Relaxed structures: Al2TiO5

In Al2TiO5, one Al atom in 12 was replaced by Li, Fe or Te. All runs used one cell of 48 atoms, in which the atoms and the lattice relaxed.

Li substituting for Al in Al2TiO5 (Cmcm), 1 in 12, spin-polarized, relaxed in r2SCAN:
48
Lattice="5.442 4.6754 0.0057 -5.442 4.6754 0.0057 0 0.0117 9.6244" pbc="T T T"
Al 0.018 1.309 0.555
O 1.814 1.719 0.616
Al -1.832 5.985 0.561
O -1.732 1.832 0.669
Li 1.814 6.027 0.736
O -0.082 6.508 0.675
O 1.814 4.184 1.059
O -1.857 4.265 1.146
O 0.043 8.94 1.152
O 0.024 2.213 2.445
Ti -1.831 2.913 2.403
Ti 1.814 3.002 2.398
Ti 0.017 7.589 2.409
O -1.838 6.888 2.451
O 1.814 6.95 2.58
O -1.784 4.26 3.686
O 1.814 4.289 3.717
O -0.03 8.936 3.692
O 1.814 1.748 4.205
O -1.797 1.756 4.209
O -0.017 6.431 4.214
Al 0.016 1.316 4.255
Al -1.83 5.992 4.26
Al 1.814 6.029 4.272
Al -1.783 3.361 5.345
Al 1.814 3.352 5.366
Al -0.031 8.036 5.351
O 0.016 2.929 5.461
O -1.83 7.605 5.467
O 1.814 7.601 5.472
O 0.004 0.409 5.941
O -1.818 5.085 5.947
O 1.814 5.082 6.002
Ti -0.002 1.724 7.213
O 1.814 2.428 7.217
O -1.788 2.49 7.191
Ti -1.812 6.4 7.219
Ti 1.814 6.553 7.217
O -0.026 7.165 7.197
O 1.814 5 8.261
O -0.027 0.413 8.504
O -1.787 5.089 8.51
O 1.814 7.647 8.842
O 0.01 2.937 8.952
O -1.824 7.613 8.958
Al -1.815 3.346 9.097
Al 1.814 3.335 9.062
Al 0.001 8.021 9.103

Li substituting for Al in Al2TiO5 (Cmcm), 1 in 12, spin-polarized, relaxed in PBEsol (doubtful):
48
Lattice="5.4721 4.6805 0.0037 -5.4721 4.6805 0.0037 0 0.0076 9.5563" pbc="T T T"
Al 0.013 1.335 0.567
O 1.824 1.725 0.615
Al -1.837 6.016 0.57
O -1.752 1.844 0.666
Li 1.824 6.021 0.689
O -0.072 6.525 0.669
O 1.824 4.19 1.071
O -1.852 4.287 1.149
O 0.028 8.967 1.153
O 0.026 2.211 2.428
Ti -1.844 2.891 2.365
Ti 1.824 2.987 2.376
O -1.85 6.892 2.432
Ti 0.019 7.572 2.369
O 1.824 6.963 2.551
O -1.795 4.261 3.65
O 1.824 4.289 3.693
O -0.029 8.941 3.653
Al 0.016 1.316 4.212
O 1.824 1.742 4.182
O -1.807 1.752 4.166
Al -1.84 5.996 4.216
Al 1.824 6.039 4.229
O -0.017 6.433 4.17
Al 1.824 3.333 5.338
Al -1.802 3.35 5.313
Al -0.022 8.031 5.317
O 0.009 2.919 5.421
O -1.833 7.599 5.424
O 1.824 7.591 5.431
O -0.001 0.398 5.912
O -1.823 5.079 5.916
O 1.824 5.07 5.961
O -1.799 2.485 7.146
O -0.026 7.166 7.15
Ti -0.004 1.742 7.166
O 1.824 2.427 7.153
Ti -1.82 6.422 7.169
Ti 1.824 6.545 7.194
O 1.824 5.027 8.215
O -0.035 0.411 8.436
O -1.789 5.092 8.44
O 1.824 7.685 8.772
O 0.017 2.938 8.881
O -1.841 7.618 8.885
Al -1.822 3.347 9.028
Al 1.824 3.353 8.988
Al -0.002 8.027 9.032

Li substituting for Al in Al2TiO5 (Cmcm), 1 in 12, spin-polarized, relaxed in r2SCAN+rVV10:
48
Lattice="5.4349 4.6648 0.0045 -5.4349 4.6648 0.0045 0 0.0092 9.5997" pbc="T T T"
Al 0.017 1.306 0.557
O 1.812 1.714 0.613
Al -1.829 5.971 0.561
O -1.734 1.821 0.662
Li 1.812 6.016 0.725
O -0.078 6.486 0.666
O 1.812 4.18 1.06
O -1.855 4.252 1.143
O 0.043 8.917 1.148
O 0.023 2.201 2.434
Ti -1.829 2.899 2.395
Ti 1.812 2.99 2.39
O -1.835 6.865 2.439
Ti 0.018 7.564 2.399
O 1.812 6.927 2.568
O -1.78 4.247 3.674
O 1.812 4.276 3.708
O -0.031 8.912 3.678
Al 0.015 1.31 4.242
O -1.795 1.746 4.198
O 1.812 1.738 4.193
Al -1.827 5.975 4.247
O -0.017 6.41 4.203
Al 1.812 6.013 4.26
Al -1.781 3.352 5.332
Al -0.031 8.016 5.336
O 0.016 2.924 5.445
Al 1.812 3.343 5.355
O -1.828 7.589 5.449
O 1.812 7.586 5.454
O 0.005 0.408 5.927
O -1.817 5.072 5.931
O 1.812 5.07 5.99
Ti -0.002 1.724 7.195
O 1.812 2.427 7.198
O -1.786 2.488 7.173
Ti -1.81 6.389 7.2
Ti 1.812 6.54 7.199
O -0.026 7.153 7.177
O 1.812 4.991 8.244
O -0.027 0.413 8.481
O -1.785 5.077 8.486
O 1.812 7.633 8.822
O 0.01 2.933 8.931
O -1.821 7.598 8.936
Al 1.812 3.329 9.04
Al -1.813 3.337 9.071
Al 0.001 8.002 9.075

Li substituting for Al in Al2TiO5 (Cmcm), 1 in 12, spin-polarized, relaxed in HSE06:
48
Lattice="5.4146 4.6798 0.0114 -5.4146 4.6798 0.0114 0 0.0234 9.6518" pbc="T T T"
Al 0.036 1.278 0.534
Al -1.841 5.958 0.545
O 1.805 1.723 0.635
O -1.712 1.832 0.675
O -0.093 6.512 0.686
Li 1.805 6.038 0.793
O -1.852 4.247 1.138
O 1.805 4.195 1.061
O 0.047 8.927 1.149
Ti -1.815 2.962 2.443
Ti 1.805 3.028 2.395
O 0.013 2.244 2.452
O -1.818 6.924 2.464
Ti 0.01 7.642 2.454
O 1.805 6.986 2.596
O -1.772 4.282 3.706
O 1.805 4.306 3.715
O -0.033 8.962 3.717
O -1.788 1.785 4.223
O 1.805 1.776 4.203
O -0.017 6.465 4.235
Al 0.016 1.337 4.279
Al -1.821 6.016 4.291
Al 1.805 6.04 4.294
Al -1.768 3.383 5.365
Al 1.805 3.385 5.358
Al -0.037 8.063 5.377
O 0.023 2.942 5.495
O -1.828 7.622 5.506
O 1.805 7.625 5.51
O 0.006 0.429 5.953
O -1.811 5.108 5.964
O 1.805 5.112 6.012
Ti 0.003 1.717 7.231
O -1.782 2.485 7.213
Ti -1.808 6.397 7.242
Ti 1.805 6.547 7.21
O -0.023 7.165 7.224
O 1.805 2.421 7.269
O 1.805 4.978 8.276
O -0.008 0.416 8.521
O -1.797 5.096 8.532
O 1.805 7.597 8.887
O -0.003 2.922 8.989
O -1.802 7.602 9.001
Al 1.805 3.319 9.123
Al -1.813 3.358 9.119
Al 0.009 8.038 9.13

Fe substituting for Al in Al2TiO5 (Cmcm), 1 in 12, spin-polarized, relaxed in r2SCAN:
48
Lattice="5.4046 4.6957 0.0068 -5.4046 4.6957 0.0068 0 0.0139 9.6977" pbc="T T T"
Al 0.021 1.315 0.535
Al -1.822 6.011 0.542
O 1.802 1.73 0.644
Fe 1.802 5.983 0.575
O -1.749 1.816 0.667
O -0.052 6.512 0.673
O 1.802 4.179 1.11
O -1.799 4.286 1.142
O -0.003 8.982 1.149
Ti -1.789 2.99 2.447
O 0.005 2.215 2.459
Ti 1.802 2.938 2.459
O -1.807 6.911 2.466
O 1.802 6.973 2.527
Ti -0.013 7.686 2.454
O -1.781 4.292 3.729
O 1.802 4.285 3.701
O -0.02 8.988 3.736
O -1.796 1.777 4.222
O 1.802 1.76 4.223
O -0.006 6.473 4.228
Al -0.003 1.328 4.32
Al -1.798 6.024 4.327
Al 1.802 6.034 4.311
Al -1.798 3.382 5.402
Al 1.802 3.395 5.392
Al -0.004 8.077 5.408
O 0.007 2.942 5.502
O -1.809 7.638 5.509
O 1.802 7.644 5.51
O 0 0.422 5.987
O -1.801 5.118 5.994
O 1.802 5.131 5.963
Ti -0.004 1.732 7.267
O -1.795 2.481 7.261
O 1.802 2.47 7.276
Ti -1.798 6.428 7.274
Ti 1.802 6.441 7.265
O -0.007 7.176 7.268
O 1.802 5.084 8.499
O -0.022 0.433 8.566
O -1.779 5.129 8.573
O 0.006 2.941 9.035
O -1.808 7.637 9.041
O 1.802 7.687 8.986
Al 1.802 3.357 9.121
Al -1.792 3.399 9.159
Al -0.01 8.095 9.166

Fe substituting for Al in Al2TiO5 (Cmcm), 1 in 12, spin-polarized, relaxed in PBEsol:
48
Lattice="5.4181 4.7013 0.0051 -5.4181 4.7013 0.0051 0 0.0106 9.6705" pbc="T T T"
Al 0.018 1.322 0.542
Al -1.824 6.023 0.547
O 1.806 1.738 0.643
Fe 1.806 5.982 0.57
O -1.765 1.819 0.665
O -0.041 6.52 0.671
O 1.806 4.19 1.11
O -1.806 4.29 1.143
O 0 8.992 1.149
O 0.004 2.214 2.443
Ti 1.806 2.933 2.449
Ti -1.798 2.985 2.438
O -1.81 6.915 2.448
Ti -0.008 7.686 2.443
O 1.806 6.984 2.525
O -1.784 4.294 3.712
O 1.806 4.286 3.682
O -0.022 8.995 3.717
O -1.799 1.778 4.207
O 1.806 1.761 4.205
O -0.007 6.479 4.212
Al -0.004 1.329 4.305
Al -1.802 6.031 4.31
Al 1.806 6.04 4.296
Al -1.802 3.38 5.388
Al 1.806 3.395 5.378
Al -0.004 8.082 5.393
O 0.008 2.941 5.487
O -1.814 7.643 5.492
O 1.806 7.649 5.495
O 1.806 5.136 5.949
O 0.001 0.421 5.977
O -1.807 5.122 5.982
Ti -0.004 1.738 7.248
O -1.798 2.482 7.241
Ti 1.806 6.454 7.245
O -0.008 7.183 7.246
O 1.806 2.473 7.257
Ti -1.802 6.44 7.253
O -0.024 0.434 8.538
O -1.782 5.136 8.543
O 1.806 5.09 8.468
O 1.806 7.696 8.947
O 0.003 2.941 9.011
O -1.809 7.642 9.016
Al -1.8 3.399 9.128
Al 1.806 3.354 9.092
Al -0.006 8.101 9.133

Fe substituting for Al in Al2TiO5 (Cmcm), 1 in 12, spin-polarized, relaxed in r2SCAN+rVV10:
48
Lattice="5.399 4.6862 0.0062 -5.399 4.6862 0.0062 0 0.0128 9.6729" pbc="T T T"
Al 0.02 1.312 0.537
Al -1.82 5.998 0.543
O 1.8 1.724 0.642
Fe 1.8 5.971 0.575
O -1.748 1.809 0.663
O -0.052 6.495 0.669
O 1.8 4.17 1.109
O -1.797 4.276 1.14
O -0.003 8.962 1.146
Ti -1.787 2.978 2.439
Ti -0.012 7.664 2.446
O 0.005 2.203 2.451
Ti 1.8 2.925 2.452
O -1.805 6.89 2.457
O 1.8 6.953 2.519
O -1.779 4.281 3.717
O 1.8 4.274 3.69
O -0.021 8.967 3.724
O -1.794 1.769 4.211
O 1.8 1.752 4.213
O -0.005 6.455 4.217
Al -0.004 1.324 4.307
Al -1.796 6.01 4.313
Al 1.8 6.019 4.298
Al -1.796 3.375 5.389
Al 1.8 3.388 5.38
Al -0.004 8.061 5.395
O 0.007 2.939 5.486
O -1.806 7.625 5.492
O 1.8 7.632 5.494
O 1.8 5.122 5.949
O 0 0.421 5.974
O -1.799 5.108 5.98
Ti -0.004 1.734 7.249
O -1.793 2.481 7.244
Ti 1.8 6.433 7.247
O -0.006 7.167 7.25
O 1.8 2.47 7.256
Ti -1.796 6.42 7.255
O -0.023 0.433 8.543
O -1.777 5.119 8.549
O 1.8 5.075 8.476
O 0.007 2.939 9.012
O -1.806 7.625 9.019
O 1.8 7.675 8.963
Al -1.79 3.392 9.132
Al 1.8 3.351 9.096
Al -0.009 8.078 9.138

Fe substituting for Al in Al2TiO5 (Cmcm), 1 in 12, spin-polarized, relaxed in HSE06:
48
Lattice="5.3964 4.6897 0.0081 -5.3964 4.6897 0.0081 0 0.0168 9.6813" pbc="T T T"
Al 0.02 1.313 0.528
Al -1.819 6.002 0.536
Fe 1.799 5.98 0.575
O 1.799 1.734 0.654
O -1.744 1.819 0.676
O -0.055 6.509 0.684
O 1.799 4.174 1.111
O -1.795 4.281 1.143
O -0.004 8.971 1.151
Ti -1.784 2.995 2.445
O 0.006 2.234 2.462
Ti 1.799 2.942 2.456
O -1.805 6.923 2.47
O 1.799 6.979 2.516
Ti -0.015 7.685 2.453
O -1.78 4.289 3.722
O 1.799 4.282 3.694
O -0.019 8.979 3.731
O -1.794 1.784 4.207
O 1.799 1.768 4.211
O -0.005 6.474 4.215
Al -0.004 1.33 4.315
Al -1.795 6.02 4.323
Al 1.799 6.028 4.307
Al -1.796 3.38 5.392
Al 1.799 3.392 5.379
Al -0.003 8.069 5.4
O 0.006 2.934 5.502
O -1.805 7.624 5.51
O 1.799 7.629 5.51
O -0.001 0.424 5.978
O -1.798 5.113 5.986
O 1.799 5.126 5.955
O -1.794 2.461 7.249
Ti -0.004 1.726 7.254
O 1.799 2.451 7.264
Ti -1.795 6.415 7.262
Ti 1.799 6.425 7.253
O -0.005 7.151 7.257
O -0.02 0.433 8.549
O 1.799 5.081 8.488
O -1.779 5.123 8.557
O 0.007 2.932 9.01
O -1.805 7.621 9.018
O 1.799 7.666 8.972
Al -1.788 3.397 9.148
Al 1.799 3.355 9.11
Al -0.01 8.086 9.156

Te substituting for Al in Al2TiO5 (Cmcm), 1 in 12, spin-polarized, relaxed in r2SCAN:
48
Lattice="5.437 4.7534 0.0559 -5.437 4.7534 0.0559 0 0.1157 9.8363" pbc="T T T"
Al 0.077 1.223 0.406
Al -1.889 5.977 0.462
O 1.812 1.594 0.65
O -1.635 1.816 0.641
Te 1.812 5.938 0.687
O -0.177 6.569 0.697
O 1.812 3.954 1.098
O -1.751 4.292 1.141
O -0.062 9.045 1.197
Ti -1.768 3.168 2.592
Ti -0.045 7.922 2.648
O -0.002 2.348 2.679
Ti 1.812 2.984 2.658
O -1.811 7.101 2.735
O 1.812 7.37 2.825
O 1.812 4.441 3.767
O -1.728 4.463 3.833
O -0.084 9.216 3.889
Al -0.029 1.45 4.419
O 1.812 1.843 4.366
O -1.828 1.909 4.368
O 0.015 6.662 4.424
Al -1.783 6.204 4.475
Al 1.812 6.222 4.474
Al -1.798 3.525 5.535
Al 1.812 3.526 5.528
O 0.013 3.062 5.609
Al -0.014 8.279 5.591
O -1.825 7.815 5.665
O 1.812 7.878 5.695
O -0.029 0.51 6.051
O -1.783 5.264 6.107
O 1.812 5.254 6.103
Ti -0.015 1.833 7.336
Ti 1.812 6.65 7.343
O -1.77 2.623 7.406
O 1.812 2.574 7.367
Ti -1.797 6.586 7.392
O -0.042 7.377 7.462
O -0.009 0.46 8.624
O -1.804 5.214 8.68
O 1.812 5.192 8.79
O 0.048 2.996 9.125
Al 1.812 3.37 9.207
O -1.86 7.749 9.181
O 1.812 7.774 9.246
Al -1.742 3.484 9.262
Al -0.071 8.237 9.318

Te substituting for Al in Al2TiO5 (Cmcm), 1 in 12, spin-polarized, relaxed in PBEsol:
48
Lattice="5.4635 4.756 0.0321 -5.4635 4.756 0.0321 0 0.0676 9.7468" pbc="T T T"
Al 0.072 1.266 0.469
Al -1.893 6.022 0.501
O 1.821 1.642 0.664
O -1.655 1.856 0.662
Te 1.821 5.955 0.65
O -0.166 6.612 0.694
O 1.821 3.995 1.064
O -1.773 4.316 1.137
O -0.048 9.072 1.169
Ti -1.772 3.106 2.529
O 0.005 2.279 2.586
Ti 1.821 2.924 2.586
O -1.826 7.035 2.619
Ti -0.049 7.862 2.561
O 1.821 7.3 2.731
O 1.821 4.395 3.705
O -1.74 4.418 3.775
O -0.081 9.174 3.807
O 1.821 1.808 4.305
O -1.831 1.868 4.301
O 0.01 6.624 4.333
Al -0.025 1.403 4.364
Al -1.796 6.159 4.396
Al 1.821 6.178 4.379
Al 1.821 3.488 5.448
O 0.014 3.025 5.545
Al -1.801 3.487 5.456
Al -0.02 8.243 5.488
O -1.835 7.781 5.577
O 1.821 7.83 5.605
O -0.023 0.471 6.012
O -1.798 5.227 6.044
O 1.821 5.237 6.033
Ti 1.821 6.641 7.247
Ti -0.015 1.809 7.275
O 1.821 2.537 7.295
O -1.802 2.581 7.321
Ti -1.806 6.565 7.307
O -0.019 7.337 7.353
O -0.013 0.455 8.57
O -1.808 5.211 8.602
O 1.821 5.173 8.626
O 0.037 2.984 9.039
Al 1.821 3.342 9.093
O -1.858 7.74 9.071
O 1.821 7.768 9.09
Al -1.758 3.48 9.175
Al -0.063 8.236 9.207

Te substituting for Al in Al2TiO5 (Cmcm), 1 in 12, spin-polarized, relaxed in r2SCAN+rVV10:
48
Lattice="5.4354 4.7444 0.0439 -5.4354 4.7444 0.0439 0 0.0914 9.7723" pbc="T T T"
Al 0.072 1.242 0.444
Al -1.884 5.987 0.488
O -1.646 1.826 0.64
O 1.812 1.595 0.679
Te 1.812 5.927 0.674
O -0.166 6.571 0.683
O 1.812 3.953 1.074
O -1.74 4.293 1.136
O -0.072 9.038 1.18
O -0.001 2.295 2.617
Ti 1.812 2.934 2.603
Ti -1.765 3.136 2.557
Ti -0.047 7.88 2.601
O -1.811 7.04 2.661
O 1.812 7.349 2.783
O 1.812 4.404 3.715
O -1.717 4.43 3.799
O -0.095 9.175 3.843
O 1.812 1.811 4.319
O -1.825 1.88 4.323
Al -0.029 1.421 4.382
Al -1.783 6.166 4.426
Al 1.812 6.185 4.418
O 0.013 6.625 4.367
Al -1.796 3.5 5.493
Al 1.812 3.505 5.468
Al -0.016 8.244 5.536
O 0.016 3.037 5.557
O -1.828 7.781 5.601
O 1.812 7.849 5.63
O -0.029 0.492 6.018
O 1.812 5.229 6.047
O -1.782 5.236 6.062
Ti -0.015 1.819 7.293
O 1.812 2.558 7.318
Ti -1.797 6.564 7.337
Ti 1.812 6.631 7.28
O -1.77 2.613 7.35
O -0.042 7.357 7.394
O -0.006 0.458 8.584
O -1.806 5.203 8.628
O 1.812 5.17 8.706
O 0.047 2.984 9.074
Al 1.812 3.356 9.124
O -1.859 7.728 9.118
Al -1.745 3.474 9.197
O 1.812 7.754 9.17
Al -0.067 8.218 9.241
